Computed properties of AuCuV2Te4 (P-6m2)

AuCuV2Te4 was modelled from AuCuV2S4 (P-6m2; itself made from CuAlO2 by substitution) by replacing S by Te.

Method
Structure relaxed by PBE in the program Quantum ESPRESSO. Relaxed separately: the machine-learned potential PET-OMat-S.

Computing times, on virtual CPUs of a shared server
Method | k-points | One run
PBE (Quantum ESPRESSO) | 12×12×2 | 5.3 min on 8 CPUs
PET-OMat-S | n/a | under 1 s on 1 CPU
One run is the wall time to compute the 8-atom cell from scratch, at fixed geometry with those k-points, plus any analysis of its bands, orbitals and charges, which differs between methods.

A machine-learned potential finds that this structure, once disturbed, distorts and gains at least 84 meV per atom. The density of states is a broadened average over interpolated bands, and can be 20% or more from the value at the Fermi level itself. The spins were started parallel, and another order may lie lower.

Structure
The crystal is hexagonal (P-6m2). Its primitive cell in POSCAR format:
AuCuV2Te4
1.0
3.9932 0 0
-1.9966 3.4583 0
0 0 16.2458
Te V Cu Au
4 2 1 1
Direct
0.3333 0.6667 0.1611
0.6667 0.3333 0.652
0.3333 0.6667 0.8389
0.6667 0.3333 0.348
0 0 0.746
0 0 0.254
0.6667 0.3333 0.5
0.3333 0.6667 0

Stability
At 0 K, PET-OMat-S finds it unstable, with imaginary vibration in a supercell of 32 atoms (down to 92i cm⁻¹).

Properties
Property | Method and value
Formation energy (eV/atom) | PBE gives −0.069, PET-OMat-S gives −0.099
Spin moment per atom (μB) | PBE gives 0.52
Volume per atom (Å³) | PBE gives 28.04, PET-OMat-S gives 27.81
Bulk modulus (GPa) | PET-OMat-S gives 44
Density of states at E_F (states/eV per atom) | PBE gives 0.92

It has no band gap in PBE, and the states at the Fermi level are mainly V d.